Relaxed structures: Fe3Ge

In Fe3Ge, one Ge atom in 8 was replaced by Cd or Pt. All runs used one cell of 32 atoms, in which the atoms and the lattice relaxed.

Cd substituting for Ge in Fe3Ge (Pm-3m), 1 in 8, spin-polarized, relaxed in PBEsol:
{"group": "Pm-3m", "cell": {"a": 7.209}, "sites": [["Cd", "1a", 0, 0, 0], ["Fe", "12i", 0, 0.2547, 0.2547], ["Fe", "12j", 0.2512, 0.2512, 0.5], ["Ge", "1b", 0.5, 0.5, 0.5], ["Ge", "3c", 0, 0.5, 0.5], ["Ge", "3d", 0, 0, 0.5]]}

Cd substituting for Ge in Fe3Ge (Pm-3m), 1 in 8, spin-polarized, relaxed in r2SCAN:
{"group": "Pm-3m", "cell": {"a": 7.35}, "sites": [["Cd", "1a", 0, 0, 0], ["Fe", "12i", 0, 0.2545, 0.2545], ["Fe", "12j", 0.2513, 0.2513, 0.5], ["Ge", "1b", 0.5, 0.5, 0.5], ["Ge", "3c", 0, 0.5, 0.5], ["Ge", "3d", 0, 0, 0.5]]}

Pt substituting for Ge in Fe3Ge (Pm-3m), 1 in 8, spin-polarized, relaxed in PBEsol:
{"group": "Pm-3m", "cell": {"a": 7.197}, "sites": [["Fe", "12i", 0, 0.2529, 0.2529], ["Fe", "12j", 0.2508, 0.2508, 0.5], ["Ge", "1b", 0.5, 0.5, 0.5], ["Ge", "3c", 0, 0.5, 0.5], ["Ge", "3d", 0, 0, 0.5], ["Pt", "1a", 0, 0, 0]]}

Pt substituting for Ge in Fe3Ge (Pm-3m), 1 in 8, spin-polarized, relaxed in r2SCAN:
{"group": "Pm-3m", "cell": {"a": 7.323}, "sites": [["Fe", "12i", 0, 0.2536, 0.2536], ["Fe", "12j", 0.2511, 0.2511, 0.5], ["Ge", "1b", 0.5, 0.5, 0.5], ["Ge", "3c", 0, 0.5, 0.5], ["Ge", "3d", 0, 0, 0.5], ["Pt", "1a", 0, 0, 0]]}
